Relaxed structures: In3AlSe6

In In3AlSe6, every Se atom was replaced by S or Te. Each began in the structure of In3AlSe6, and the atoms and the lattice relaxed within its symmetry.

In3AlSe6 (Cm), relaxed in LDA (VASP):
{"group": "Cm", "cell": {"a": 6.823, "b": 3.889, "c": 18.783, "beta": 96.94}, "sites": [["Al", "2a", 0.1892, 0, 0.1136], ["In", "2a", 0.118, 0.5, 0.4007], ["In", "2a", 0.28, 0.5, 0.9001], ["In", "2a", 0.3773, 0, 0.6014], ["Se", "2a", 0.0394, 0.5, 0.1681], ["Se", "2a", 0.1436, 0, 0.9895], ["Se", "2a", 0.2275, 0.5, 0.6723], ["Se", "2a", 0.2653, 0, 0.3284], ["Se", "2a", 0.4239, 0, 0.8271], ["Se", "2a", 0.4358, 0.5, 0.4987]]}

In3AlSe6 (Cm), relaxed in r2SCAN+D4 (our DFT code):
{"group": "Cm", "cell": {"a": 6.887, "b": 3.928, "c": 19.428, "beta": 96.68}, "sites": [["Al", "2a", 0.1892, 0, 0.1109], ["In", "2a", 0.1201, 0.5, 0.4016], ["In", "2a", 0.284, 0.5, 0.9029], ["In", "2a", 0.3728, 0, 0.5993], ["Se", "2a", 0.0385, 0.5, 0.1626], ["Se", "2a", 0.1473, 0, 0.9913], ["Se", "2a", 0.2209, 0.5, 0.6676], ["Se", "2a", 0.2683, 0, 0.3322], ["Se", "2a", 0.4289, 0, 0.8328], ["Se", "2a", 0.43, 0.5, 0.4988]]}

In3AlSe6 (Cm), relaxed in HSE06+D3(BJ) (VASP):
{"group": "Cm", "cell": {"a": 6.804, "b": 3.883, "c": 18.774, "beta": 96.83}, "sites": [["Al", "2a", 0.1906, 0, 0.1139], ["In", "2a", 0.1172, 0.5, 0.3997], ["In", "2a", 0.2853, 0.5, 0.9004], ["In", "2a", 0.3719, 0, 0.6016], ["Se", "2a", 0.0403, 0.5, 0.1671], ["Se", "2a", 0.1484, 0, 0.9908], ["Se", "2a", 0.2214, 0.5, 0.6717], ["Se", "2a", 0.2649, 0, 0.3281], ["Se", "2a", 0.4295, 0, 0.828], ["Se", "2a", 0.4306, 0.5, 0.4987]]}

In3AlS6 (Cm), relaxed in r2SCAN+D3(BJ) (our DFT code):
{"group": "Cm", "cell": {"a": 6.578, "b": 3.76, "c": 18.242, "beta": 96.68}, "sites": [["Al", "2a", 0.1885, 0, 0.1133], ["In", "2a", 0.1169, 0.5, 0.4002], ["In", "2a", 0.286, 0.5, 0.9028], ["In", "2a", 0.3693, 0, 0.5999], ["S", "2a", 0.0365, 0.5, 0.1612], ["S", "2a", 0.1491, 0, 0.9932], ["S", "2a", 0.2186, 0.5, 0.6666], ["S", "2a", 0.2642, 0, 0.3314], ["S", "2a", 0.4314, 0, 0.8336], ["S", "2a", 0.4394, 0.5, 0.4977]]}

In3AlS6 (Cm), relaxed in rVV10 (our DFT code):
{"group": "Cm", "cell": {"a": 6.7, "b": 3.827, "c": 18.296, "beta": 96.93}, "sites": [["Al", "2a", 0.1897, 0, 0.1143], ["In", "2a", 0.1191, 0.5, 0.3981], ["In", "2a", 0.2846, 0.5, 0.9017], ["In", "2a", 0.3714, 0, 0.6022], ["S", "2a", 0.0382, 0.5, 0.1625], ["S", "2a", 0.1488, 0, 0.9933], ["S", "2a", 0.2205, 0.5, 0.6702], ["S", "2a", 0.2665, 0, 0.3283], ["S", "2a", 0.4291, 0, 0.8314], ["S", "2a", 0.4321, 0.5, 0.4981]]}

In3AlS6 (Cm), relaxed in r2SCAN+D4 (our DFT code):
{"group": "Cm", "cell": {"a": 6.587, "b": 3.764, "c": 18.347, "beta": 96.65}, "sites": [["Al", "2a", 0.1883, 0, 0.1127], ["In", "2a", 0.1173, 0.5, 0.4005], ["In", "2a", 0.2862, 0.5, 0.9033], ["In", "2a", 0.3696, 0, 0.5995], ["S", "2a", 0.0362, 0.5, 0.1604], ["S", "2a", 0.1492, 0, 0.9933], ["S", "2a", 0.2185, 0.5, 0.6658], ["S", "2a", 0.2648, 0, 0.3323], ["S", "2a", 0.4317, 0, 0.8345], ["S", "2a", 0.4383, 0.5, 0.4977]]}

In3AlS6 (Cm), relaxed in HSE06+D3(BJ) (VASP):
{"group": "Cm", "cell": {"a": 6.526, "b": 3.728, "c": 17.79, "beta": 96.76}, "sites": [["Al", "2a", 0.1897, 0, 0.1153], ["In", "2a", 0.1153, 0.5, 0.3987], ["In", "2a", 0.2865, 0.5, 0.901], ["In", "2a", 0.37, 0, 0.6019], ["S", "2a", 0.0378, 0.5, 0.1642], ["S", "2a", 0.1497, 0, 0.9928], ["S", "2a", 0.2193, 0.5, 0.6694], ["S", "2a", 0.2627, 0, 0.3287], ["S", "2a", 0.4317, 0, 0.8304], ["S", "2a", 0.4374, 0.5, 0.4977]]}

In3AlS6 (Cm), relaxed in LDA (SIESTA):
{"group": "Cm", "cell": {"a": 6.537, "b": 3.743, "c": 17.644, "beta": 96.99}, "sites": [["Al", "2a", 0.1884, 0, 0.1163], ["In", "2a", 0.1172, 0.5, 0.3988], ["In", "2a", 0.2824, 0.5, 0.8998], ["In", "2a", 0.3707, 0, 0.6027], ["S", "2a", 0.0377, 0.5, 0.1674], ["S", "2a", 0.1459, 0, 0.9913], ["S", "2a", 0.2228, 0.5, 0.6729], ["S", "2a", 0.2628, 0, 0.3263], ["S", "2a", 0.4258, 0, 0.8267], ["S", "2a", 0.4463, 0.5, 0.4979]]}

In3AlTe6 (Cm), relaxed in rVV10 (our DFT code):
{"group": "Cm", "cell": {"a": 7.551, "b": 4.314, "c": 20.976, "beta": 97.52}, "sites": [["Al", "2a", 0.1923, 0, 0.1128], ["In", "2a", 0.1255, 0.5, 0.4002], ["In", "2a", 0.2798, 0.5, 0.8994], ["In", "2a", 0.371, 0, 0.6015], ["Te", "2a", 0.0451, 0.5, 0.169], ["Te", "2a", 0.1454, 0, 0.9885], ["Te", "2a", 0.2216, 0.5, 0.6743], ["Te", "2a", 0.2715, 0, 0.3279], ["Te", "2a", 0.4207, 0, 0.8253], ["Te", "2a", 0.4271, 0.5, 0.5011]]}

In3AlTe6 (Cm), relaxed in LDA (VASP):
{"group": "Cm", "cell": {"a": 7.304, "b": 4.175, "c": 20.247, "beta": 97.33}, "sites": [["Al", "2a", 0.1888, 0, 0.1138], ["In", "2a", 0.1221, 0.5, 0.4034], ["In", "2a", 0.2749, 0.5, 0.8981], ["In", "2a", 0.3751, 0, 0.6], ["Te", "2a", 0.0417, 0.5, 0.1721], ["Te", "2a", 0.1403, 0, 0.9866], ["Te", "2a", 0.2282, 0.5, 0.6746], ["Te", "2a", 0.266, 0, 0.3289], ["Te", "2a", 0.4162, 0, 0.8219], ["Te", "2a", 0.4467, 0.5, 0.5006]]}

In3AlTe6 (Cm), relaxed in r2SCAN+D4 (our DFT code):
{"group": "Cm", "cell": {"a": 7.426, "b": 4.236, "c": 21.167, "beta": 97.17}, "sites": [["Al", "2a", 0.1925, 0, 0.11], ["In", "2a", 0.1266, 0.5, 0.4021], ["In", "2a", 0.2819, 0.5, 0.9022], ["In", "2a", 0.3696, 0, 0.599], ["Te", "2a", 0.0442, 0.5, 0.1647], ["Te", "2a", 0.1466, 0, 0.9891], ["Te", "2a", 0.2179, 0.5, 0.6687], ["Te", "2a", 0.2746, 0, 0.3325], ["Te", "2a", 0.4217, 0.5, 0.5008], ["Te", "2a", 0.4245, 0, 0.831]]}

In3AlTe6 (Cm), relaxed in HSE06+D3(BJ) (VASP):
{"group": "Cm", "cell": {"a": 7.299, "b": 4.167, "c": 20.267, "beta": 97.07}, "sites": [["Al", "2a", 0.1938, 0, 0.1134], ["In", "2a", 0.1218, 0.5, 0.401], ["In", "2a", 0.2802, 0.5, 0.899], ["In", "2a", 0.372, 0, 0.6013], ["Te", "2a", 0.0454, 0.5, 0.1704], ["Te", "2a", 0.1452, 0, 0.9881], ["Te", "2a", 0.2218, 0.5, 0.6739], ["Te", "2a", 0.2701, 0, 0.328], ["Te", "2a", 0.4226, 0, 0.8246], ["Te", "2a", 0.4272, 0.5, 0.5003]]}

In3AlS6 (Cm), held on the lattice of In3AlSe6, relaxed in r2SCAN+D3(BJ) (our DFT code):
{"group": "Cm", "cell": {"a": 6.876, "b": 3.922, "c": 19.307, "beta": 96.68}, "sites": [["Al", "2a", 0.1237, 0, 0.0916], ["In", "2a", 0.2197, 0.5, 0.8939], ["In", "2a", 0.2847, 0, 0.6129], ["In", "2a", 0.3711, 0.5, 0.4046], ["S", "2a", 0.0207, 0.5, 0.3474], ["S", "2a", 0.0845, 0, 0.9786], ["S", "2a", 0.1366, 0.5, 0.6733], ["S", "2a", 0.3677, 0, 0.8338], ["S", "2a", 0.4203, 0.5, 0.529], ["S", "2a", 0.4709, 0, 0.1347]]}

In3AlS6 (Cm), held on the lattice of In3AlSe6, relaxed in rVV10 (our DFT code):
{"group": "Cm", "cell": {"a": 7.027, "b": 4.008, "c": 19.36, "beta": 97.09}, "sites": [["Al", "2a", 0.1341, 0, 0.0928], ["In", "2a", 0.2236, 0.5, 0.8931], ["In", "2a", 0.2816, 0, 0.6141], ["In", "2a", 0.3594, 0.5, 0.4031], ["S", "2a", 0.0079, 0.5, 0.345], ["S", "2a", 0.0914, 0, 0.9786], ["S", "2a", 0.1347, 0.5, 0.6758], ["S", "2a", 0.3704, 0, 0.8317], ["S", "2a", 0.4143, 0.5, 0.5296], ["S", "2a", 0.4827, 0, 0.1362]]}

In3AlS6 (Cm), held on the lattice of In3AlSe6, relaxed in r2SCAN+D4 (our DFT code):
{"group": "Cm", "cell": {"a": 6.887, "b": 3.928, "c": 19.43, "beta": 96.69}, "sites": [["Al", "2a", 0.1225, 0, 0.0904], ["In", "2a", 0.2187, 0.5, 0.8939], ["In", "2a", 0.286, 0, 0.6129], ["In", "2a", 0.3719, 0.5, 0.4059], ["S", "2a", 0.0217, 0.5, 0.3491], ["S", "2a", 0.0835, 0, 0.978], ["S", "2a", 0.1378, 0.5, 0.6728], ["S", "2a", 0.3668, 0, 0.8343], ["S", "2a", 0.4213, 0.5, 0.5296], ["S", "2a", 0.4698, 0, 0.1332]]}

In3AlS6 (Cm), held on the lattice of In3AlSe6, relaxed in HSE06+D3(BJ) (VASP):
{"group": "Cm", "cell": {"a": 6.804, "b": 3.883, "c": 18.778, "beta": 96.8}, "sites": [["Al", "2a", 0.127, 0, 0.0948], ["In", "2a", 0.2193, 0.5, 0.8927], ["In", "2a", 0.2855, 0, 0.6143], ["In", "2a", 0.3671, 0.5, 0.4015], ["S", "2a", 0.0164, 0.5, 0.3425], ["S", "2a", 0.0855, 0, 0.9792], ["S", "2a", 0.1377, 0.5, 0.6757], ["S", "2a", 0.3671, 0, 0.8314], ["S", "2a", 0.4197, 0.5, 0.5284], ["S", "2a", 0.4746, 0, 0.1394]]}

In3AlS6 (Cm), held on the lattice of In3AlSe6, relaxed in LDA (SIESTA):
{"group": "Cm", "cell": {"a": 6.848, "b": 3.907, "c": 18.596, "beta": 96.93}, "sites": [["Al", "2a", 0.1188, 0, 0.0931], ["In", "2a", 0.2148, 0.5, 0.8896], ["In", "2a", 0.2895, 0, 0.6172], ["In", "2a", 0.3762, 0.5, 0.4034], ["S", "2a", 0.0246, 0.5, 0.3425], ["S", "2a", 0.0778, 0, 0.975], ["S", "2a", 0.1425, 0.5, 0.6812], ["S", "2a", 0.3617, 0, 0.8259], ["S", "2a", 0.427, 0.5, 0.5329], ["S", "2a", 0.4669, 0, 0.1392]]}
